Crystal record: TaNb2W4Ru (R-3m)

This crystal was derived from TaNb2W4Mo (R-3m; itself made from TaW3 by substitution) by replacing Mo by Ru.

The DFT code relaxed the cell in r2SCAN, with the DFT code's soft PAW datasets, plane waves to 500 eV, Gaussian smearing of 0.1 eV. A copy was also relaxed with the hybrid HSE06 and PBEsol.

Computing times, on virtual CPUs of a shared AMD EPYC server
Method | k-points | One run
r2SCAN | 10×10×10 | 87 s on 1 CPU
PBEsol | 10×10×10 | 59 s on 1 CPU
r2SCAN (second run) | 10×10×10 | 56 s on 1 CPU
HSE12s | 8×8×8 | 55 s on 8 CPUs
HSE06 | 8×8×8 | 50 s on 8 CPUs
One run is the wall time to compute the 8-atom cell from scratch, at fixed geometry with those k-points, plus any analysis of its bands, orbitals and charges, which differs between methods.

HSE06 tends to make a metal's bands too wide and its moments too large, so a GGA is often nearer to measurement. The density of states is a broadened average over interpolated bands, and can be 20% or more from the value at the Fermi level itself.

The crystal is trigonal (R-3m). Its primitive cell in extended XYZ format, in Å:
8
Lattice="-4.5347 0 0 2.2673 -3.9272 0 2.2673 1.3091 7.3324" pbc="T T T"
Nb 2.267 -1.309 6.365
Nb -2.267 -1.309 0.967
Ru 2.267 -1.309 3.666
Ta 0 0 0
W 0 -2.618 4.551
W 0 0 5.434
W 0 0 2.781
W 0 -2.618 1.899

Property | Method and value
Formation energy (eV/atom) | r2SCAN gives −0.027, HSE06 gives −0.048, PBEsol gives −0.023
Volume per atom (Å³) | r2SCAN gives 16.32, HSE06 gives 16.19, PBEsol gives 16.04
Bulk modulus (GPa) | r2SCAN gives 264, HSE06 gives 275, PBEsol gives 270
Density of states at E_F (states/eV per atom) | r2SCAN gives 0.53, HSE06 gives 0.38, PBEsol gives 0.60
Shear modulus (GPa) | r2SCAN gives 115, HSE06 gives 126, PBEsol gives 116
Debye temperature from elasticity (K) | r2SCAN gives 360, HSE06 gives 376, PBEsol gives 361

It has no band gap in r2SCAN. It has none in HSE12s or HSE06 either.

At 0 K, PBEsol finds no imaginary vibration at the zone centre.